Relaxed structures: Cu2BrI

In Cu2BrI, every Cu atom was replaced by Li, Ag or Au. Each began in the structure of Cu2BrI, and the atoms and the lattice relaxed within its symmetry.

Ag2BrI (R3m), relaxed in PBEsol (GPAW):
{"group": "R3m", "cell": {"a": 4.471, "c": 21.802}, "sites": [["Ag", "3a", 0, 0, 0.371], ["Ag", "3a", 0, 0, 0.8788], ["Br", "3a", 0, 0, 0.0012], ["I", "3a", 0, 0, 0.4989]]}
